Relaxed structures: Ta2PdSe6

One point defect at a time was put into Ta2PdSe6: Se vacancy (site 3 of 3); Pd-on-Ta antisite. The perfect cell has 27 atoms. Its lattice was held, and the atoms relaxed.

Ta2PdSe6 (C2/m), relaxed in rev-vdW-DF2 (VASP):
{"group": "C2/m", "cell": {"a": 12.579, "b": 3.379, "c": 10.502, "beta": 116.56}, "sites": [["Pd", "2a", 0, 0, 0], ["Se", "4i", 0.0054, 0, 0.239], ["Se", "4i", 0.159, 0.5, 0.5393], ["Se", "4i", 0.2195, 0, 0.1261], ["Ta", "4i", 0.1788, 0.5, 0.2888]]}

A neutral Se vacancy (site 3 of 3) in Ta2PdSe6 (C2/m), 27-atom cell, relaxed in rev-vdW-DF2 (VASP):
26
Lattice="-6.289 -5.0691 -0.0626 -6.289 5.0691 -0.0626 4.7886 0 -9.347" pbc="T T T"
Pd -1.473 -4.963 -9.399
Pd -1.556 -1.69 -9.36
Pd -1.473 1.584 -9.399
Se -5.589 -0.018 -8.264
Se 0.551 -1.69 -8.18
Se 0.7 1.708 -8.201
Se -2.569 -4.953 -7.184
Se -2.569 1.574 -7.184
Ta -6.918 -1.69 -6.765
Ta -0.561 0.089 -6.653
Ta -6.85 1.601 -6.716
Se -5.657 -3.337 -5.131
Se -5.657 -0.043 -5.131
Se -5.723 3.379 -5.141
Se -2.081 -3.351 -4.386
Se -2.081 -0.029 -4.386
Se -2.109 3.379 -4.376
Ta -7.198 -0.003 -2.803
Ta -0.86 -1.69 -2.712
Ta -0.909 1.692 -2.74
Se -5.27 -1.69 -2.304
Se -5.225 1.668 -2.309
Se 1.064 0.022 -2.246
Se -8.485 -1.69 -1.263
Se -8.432 1.698 -1.251
Se -2.143 -0.009 -1.189

A neutral Pd-on-Ta antisite in Ta2PdSe6 (C2/m), 27-atom cell, relaxed in rev-vdW-DF2 (VASP):
27
Lattice="-6.289 -5.0691 -0.0626 -6.289 5.0691 -0.0626 4.7886 0 -9.347" pbc="T T T"
Se 0.68 -1.621 -8.253
Se -5.609 -0.068 -8.316
Se 0.631 1.69 -8.237
Se -2.564 -1.68 -7.251
Se -8.853 -0.01 -7.314
Se -2.575 1.69 -7.185
Ta -6.916 -1.637 -6.77
Ta -0.627 -0.053 -6.707
Pd -7.17 1.69 -6.377
Se -5.71 -3.379 -5.159
Se -5.7 0.04 -5.099
Se -5.7 3.339 -5.099
Se -2.073 -0.009 -4.35
Se -2.073 3.388 -4.35
Se -2.144 -3.379 -4.181
Ta -7.122 -0.033 -2.753
Ta -0.833 -1.657 -2.691
Ta -0.847 1.69 -2.744
Se -5.168 -1.699 -2.353
Se 1.121 0.009 -2.29
Se -5.199 1.69 -2.301
Se -8.437 -1.707 -1.27
Se -8.483 1.69 -1.288
Se -2.148 0.018 -1.207
Pd -6.258 -1.621 -0.11
Pd -6.308 1.69 -0.088
Pd -6.258 5.001 -0.11
